Relaxed structures: AuScSe2

Biaxial strain was applied to AuScSe2 in the (11-20) plane. Positive strain is tensile. The atoms and the rest of the lattice relaxed, so that the only stress is the imposed one.

AuScSe2 (P3m1), relaxed in PBEsol (GPAW):
{"group": "P3m1", "cell": {"a": 4.276, "c": 6.206}, "sites": [["Au", "1b", "1/3", "2/3", 0.3266], ["Sc", "1a", 0, 0, 0.0568], ["Se", "1a", 0, 0, 0.4683], ["Se", "1b", "1/3", "2/3", 0.9024]]}

AuScSe2 (P3m1), -1.2% biaxial strain in the (11-20) plane, relaxed in PBEsol (GPAW):
{"group": "Cm", "cell": {"a": 7.318, "b": 4.326, "c": 6.128, "beta": 90.0}, "sites": [["Au", "2a", 0.0023, 0, 0.3279], ["Sc", "2a", 0.1649, 0.5, 0.0546], ["Se", "2a", 0.0021, 0, 0.8997], ["Se", "2a", 0.164, 0.5, 0.4718]]}

AuScSe2 (P3m1), +1.2% biaxial strain in the (11-20) plane, relaxed in PBEsol (GPAW):
{"group": "Cm", "cell": {"a": 7.496, "b": 4.23, "c": 6.276, "beta": 90.0}, "sites": [["Au", "2a", 0.0021, 0, 0.6746], ["Sc", "2a", 0.3317, 0, 0.9414], ["Se", "2a", 0.0018, 0, 0.095], ["Se", "2a", 0.331, 0, 0.535]]}

AuScSe2 (P3m1), +2.4% biaxial strain in the (11-20) plane, relaxed in PBEsol (GPAW):
{"group": "Cm", "cell": {"a": 7.585, "b": 4.187, "c": 6.351, "beta": 90.0}, "sites": [["Au", "2a", 0.0041, 0, 0.6758], ["Sc", "2a", 0.3303, 0, 0.9396], ["Se", "2a", 0.0033, 0, 0.0921], ["Se", "2a", 0.3289, 0, 0.5385]]}

AuScSe2 (P3m1), +2.4% biaxial strain in the (11-20) plane, other dimensions held, relaxed in PBEsol (GPAW):
{"group": "Cm", "cell": {"a": 7.585, "b": 4.277, "c": 6.351, "beta": 90.0}, "sites": [["Au", "2a", 0.0021, 0, 0.6747], ["Sc", "2a", 0.3318, 0, 0.9406], ["Se", "2a", 0.0018, 0, 0.0898], ["Se", "2a", 0.331, 0, 0.541]]}
